Crystal record: Bi2CrFeO6 (R3)

The starting structure is Materials Project mp-551086.

Method
VASP relaxed the atoms and the lattice in PBE+U, with PBE PAW potentials (O, Cr_pv, Fe_pv, Bi), a 520 eV cutoff, Gaussian smearing of 0.05 eV, U = 3.7 eV on Cr d, U = 5.3 eV on Fe d and 5×5×5 k-points along the computed cell's own vectors. r2SCAN was run once at that geometry, with no U, from the same starting spins. Its potential for Cr has the 3p shell in the core. The spins are collinear and spin–orbit coupling is left out, so no moment has an orbital part. An atom's moment is the part within a sphere round it, so the atoms' moments needn't add up to the cell's. In a test, such moments on V to Ni lay typically 0.2 to 0.4 μB from measured ordered moments. In a test, a search of spin orders like the one below ended with antiparallel spins for three in four known antiferromagnets, and with parallel ones for seven in eight ferromagnets.

Computing times, on virtual CPUs of a shared server
Method | k-points | Work | Runs | Total CPU time
PBE+U (VASP) | 5×5×5 | 1 cell of 20 atoms, relaxed | 6 | 2.3 h
r2SCAN (VASP) | 5×5×5 | 1 cell of 20 atoms, fixed geometry | 1 | 72 min
A total includes any relaxation, mostly from another method's geometry, and further runs for band edges, spin states, other properties or references, whose cells and meshes can differ.

The PBE+U formation energy is against the pure elements, each relaxed by the same method but with no U on Cr or Fe. It includes the fitted corrections of Wang et al. (2021) that the Materials Project uses: −0.687 eV for each O, −1.999 eV for each Cr and −2.256 eV for each Fe. In a test on known compounds, such values lay typically 0.05 eV per atom from measured enthalpies, and over 0.18 in one case of ten. It doesn't show whether the crystal is stable against other compounds.

Structure
The crystal is trigonal (R3). Its 20-atom cell in extended XYZ format, in Å:
20
Lattice="-5.6094 0 0 2.8047 -4.8579 0 2.8047 1.6193 9.3048" pbc="T T T"
O -2.382 0.083 0.508
O 0.423 -1.537 5.16
O -1.542 -2.836 0.508
O -1.542 0.402 5.16
O 1.119 -2.104 0.508
O 3.924 -3.724 5.16
O -1.277 -1.198 2.815
O 1.528 -2.818 7.468
O 2.405 -3.153 2.815
O 2.405 0.086 7.468
O -3.933 -0.507 2.815
O -1.129 -2.126 7.468
Cr 0 -3.239 6.155
Cr -2.805 -1.619 1.503
Fe 0 0 3.772
Fe 2.805 -1.619 8.424
Bi 0 -3.239 2.213
Bi 0 0 6.865
Bi 0 -3.239 9.229
Bi -2.805 -1.619 4.577

Spin moments in μB, in the same order of atoms:
PBE+U: 0.07 −0.07 0.07 −0.07 0.07 −0.07 −0.07 0.07 −0.07 0.07 −0.07 0.07 2.92 −2.92 −4.28 4.28 −0.02 0.02 0.01 −0.01
r2SCAN: 0.07 −0.07 0.07 −0.07 0.07 −0.07 −0.11 0.11 −0.11 0.11 −0.11 0.11 2.85 −2.85 −4.08 4.08 −0.02 0.02 0.00 0.00

Results
Net spin moment of the 20-atom cell: PBE+U gives 0.00 μB, r2SCAN gives 0.00 μB
Formation energy: PBE+U gives −1.829 eV/atom
Volume: PBE+U gives 12.68 Å³ per atom

In PBE+U the state given has antiparallel spins that cancel, and a gap at the computed k-points. Its spins started with sizes of 4 μB on Cr and 5 μB on Fe. The crystal was first relaxed from a start with parallel spins, and two other patterns of signs were then tried at that geometry. The lower lay 5 meV per atom of Cr or Fe below the first state, so it was relaxed in its turn and is the one given. The first had parallel spins, with a net moment of 16.00 μB for this cell. So small a difference leaves the true order open. The relaxation kept the symmetry of the atoms and their starting spins. Any distortions of under 0.02 Å were then averaged out.